Ag3Mg2BiO6 (C2/m)

This crystal was built from Na3Mg2BiO6 (C2/m) by replacing Na by Ag.

How was it computed?
We optimised the atoms and lattice with plane-wave r2SCAN in our DFT code, keeping the symmetry. For comparison we relaxed it with the hybrid HSE06 (our DFT code) and PBEsol (our DFT code).

Computing times, on virtual CPUs of a shared AMD EPYC server
Method | k-points | One run
r2SCAN (our DFT code) | 7×7×6 | 2.6 min on 1 CPU
r2SCAN (VASP) | 7×7×6 | not given
PBEsol (our DFT code) | 7×7×6 | 96 s on 1 CPU
r2SCAN-L (VASP) | 7×7×6 | not given
r2SCAN (our DFT code, second run) | 7×7×6 | 56 s on 1 CPU
HSE06 (our DFT code) | 7×7×6 | 74 s on 8 CPUs
HISS+SOC (our DFT code) | 7×7×6 | 4.6 min on 16 CPUs
One run is the wall time to compute the 12-atom cell from scratch, at fixed geometry with those k-points, plus any analysis of its bands, orbitals and charges, which differs between methods.

An atom moved by 0.8 Å as the cell relaxed, so its bonds may not be those that it was built with. The cell's proportions changed by 87% as it relaxed. Spin-orbit coupling is left out of the properties listed below, though the crystal holds Bi.

Where are the atoms?
data_Ag3Mg2BiO6
_symmetry_space_group_name_H-M 'C2/m'
_symmetry_Int_Tables_number 12
_cell_length_a 5.468
_cell_length_b 9.468
_cell_length_c 6.533
_cell_angle_alpha 90
_cell_angle_beta 106.18
_cell_angle_gamma 90
loop_
_atom_site_label
_atom_site_fract_x
_atom_site_fract_y
_atom_site_fract_z
O1 0.1095 0 0.332
O2 0.1113 0.3325 0.3319
Ag1 0 0 0
Ag2 0 0.3335 0
Mg1 0 0.1667 0.5
Bi1 0 0.5 0.5

What does the calculation predict?
Property | Method and value
Band gap (eV) | r2SCAN gives 0.65, HSE06 gives 1.56, PBEsol gives 0.24
Formation energy (eV/atom) | r2SCAN gives −1.394, HSE06 gives −1.237, PBEsol gives −1.276
Volume per atom (Å³) | r2SCAN gives 13.54, HSE06 gives 13.61, PBEsol gives 13.47
Bulk modulus (GPa) | PBEsol gives 109

In r2SCAN the gap is nearly direct; the valence edge is mainly Ag d and O p. The hybrid HISS+SOC in our DFT code disagrees on the band gap, giving 2.33 eV.

What is known of its stability?
At 0 K, PBEsol finds no imaginary vibration at the zone centre.